Relaxed structures: BaBiO3

In BaBiO3 at 2 GPa, every Bi atom was replaced by Nb, Sn or Sb. Each began in the structure of BaBiO3, and the atoms and the lattice relaxed at 2 GPa within its symmetry.

BaBiO3 (Pm-3m), at 2 GPa, relaxed in PBEsol (Quantum ESPRESSO):
{"group": "Pm-3m", "cell": {"a": 4.34}, "sites": [["Ba", "1a", 0, 0, 0], ["Bi", "1b", 0.5, 0.5, 0.5], ["O", "3c", 0, 0.5, 0.5]]}

BaBiO3 (Pm-3m), at 2 GPa, relaxed in vdW-DF2 (VASP):
{"group": "Pm-3m", "cell": {"a": 4.467}, "sites": [["Ba", "1a", 0, 0, 0], ["Bi", "1b", 0.5, 0.5, 0.5], ["O", "3c", 0, 0.5, 0.5]]}

BaBiO3 (Pm-3m), at 2 GPa, relaxed in HSE06 (VASP):
{"group": "Pm-3m", "cell": {"a": 4.337}, "sites": [["Ba", "1a", 0, 0, 0], ["Bi", "1b", 0.5, 0.5, 0.5], ["O", "3c", 0, 0.5, 0.5]]}

BaNbO3 (Pm-3m), at 2 GPa, relaxed in r2SCAN (VASP):
{"group": "Pm-3m", "cell": {"a": 4.085}, "sites": [["Ba", "1a", 0, 0, 0], ["Nb", "1b", 0.5, 0.5, 0.5], ["O", "3c", 0, 0.5, 0.5]]}

BaNbO3 (Pm-3m), at 2 GPa, relaxed in PBEsol (Quantum ESPRESSO):
{"group": "Pm-3m", "cell": {"a": 4.061}, "sites": [["Ba", "1a", 0, 0, 0], ["Nb", "1b", 0.5, 0.5, 0.5], ["O", "3c", 0, 0.5, 0.5]]}

BaNbO3 (Pm-3m), at 2 GPa, relaxed in LDA (GPAW):
{"group": "Pm-3m", "cell": {"a": 4.022}, "sites": [["Ba", "1a", 0, 0, 0], ["Nb", "1b", 0.5, 0.5, 0.5], ["O", "3c", 0, 0.5, 0.5]]}

BaNbO3 (Pm-3m), at 2 GPa, relaxed in vdW-DF2 (VASP):
{"group": "Pm-3m", "cell": {"a": 4.178}, "sites": [["Ba", "1a", 0, 0, 0], ["Nb", "1b", 0.5, 0.5, 0.5], ["O", "3c", 0, 0.5, 0.5]]}

BaNbO3 (Pm-3m), at 2 GPa, relaxed in HSE06 (VASP):
{"group": "Pm-3m", "cell": {"a": 4.064}, "sites": [["Ba", "1a", 0, 0, 0], ["Nb", "1b", 0.5, 0.5, 0.5], ["O", "3c", 0, 0.5, 0.5]]}

BaSnO3 (Pm-3m), at 2 GPa, relaxed in r2SCAN (VASP):
{"group": "Pm-3m", "cell": {"a": 4.119}, "sites": [["Ba", "1a", 0, 0, 0], ["O", "3c", 0, 0.5, 0.5], ["Sn", "1b", 0.5, 0.5, 0.5]]}

BaSnO3 (Pm-3m), at 2 GPa, relaxed in PBEsol (Quantum ESPRESSO):
{"group": "Pm-3m", "cell": {"a": 4.114}, "sites": [["Ba", "1a", 0, 0, 0], ["O", "3c", 0, 0.5, 0.5], ["Sn", "1b", 0.5, 0.5, 0.5]]}

BaSnO3 (Pm-3m), at 2 GPa, relaxed in LDA (GPAW):
{"group": "Pm-3m", "cell": {"a": 4.064}, "sites": [["Ba", "1a", 0, 0, 0], ["O", "3c", 0, 0.5, 0.5], ["Sn", "1b", 0.5, 0.5, 0.5]]}

BaSnO3 (Pm-3m), at 2 GPa, relaxed in vdW-DF2 (VASP):
{"group": "Pm-3m", "cell": {"a": 4.233}, "sites": [["Ba", "1a", 0, 0, 0], ["O", "3c", 0, 0.5, 0.5], ["Sn", "1b", 0.5, 0.5, 0.5]]}

BaSnO3 (Pm-3m), at 2 GPa, relaxed in HSE06 (VASP):
{"group": "Pm-3m", "cell": {"a": 4.107}, "sites": [["Ba", "1a", 0, 0, 0], ["O", "3c", 0, 0.5, 0.5], ["Sn", "1b", 0.5, 0.5, 0.5]]}

BaSbO3 (Pm-3m), at 2 GPa, relaxed in r2SCAN (VASP):
{"group": "Pm-3m", "cell": {"a": 4.213}, "sites": [["Ba", "1a", 0, 0, 0], ["O", "3c", 0, 0.5, 0.5], ["Sb", "1b", 0.5, 0.5, 0.5]]}

BaSbO3 (Pm-3m), at 2 GPa, relaxed in PBEsol (Quantum ESPRESSO):
{"group": "Pm-3m", "cell": {"a": 4.209}, "sites": [["Ba", "1a", 0, 0, 0], ["O", "3c", 0, 0.5, 0.5], ["Sb", "1b", 0.5, 0.5, 0.5]]}

BaSbO3 (Pm-3m), at 2 GPa, relaxed in LDA (GPAW):
{"group": "Pm-3m", "cell": {"a": 4.162}, "sites": [["Ba", "1a", 0, 0, 0], ["O", "3c", 0, 0.5, 0.5], ["Sb", "1b", 0.5, 0.5, 0.5]]}

BaSbO3 (Pm-3m), at 2 GPa, relaxed in vdW-DF2 (VASP):
{"group": "Pm-3m", "cell": {"a": 4.325}, "sites": [["Ba", "1a", 0, 0, 0], ["O", "3c", 0, 0.5, 0.5], ["Sb", "1b", 0.5, 0.5, 0.5]]}

BaSbO3 (Pm-3m), at 2 GPa, relaxed in HSE06 (VASP):
{"group": "Pm-3m", "cell": {"a": 4.208}, "sites": [["Ba", "1a", 0, 0, 0], ["O", "3c", 0, 0.5, 0.5], ["Sb", "1b", 0.5, 0.5, 0.5]]}
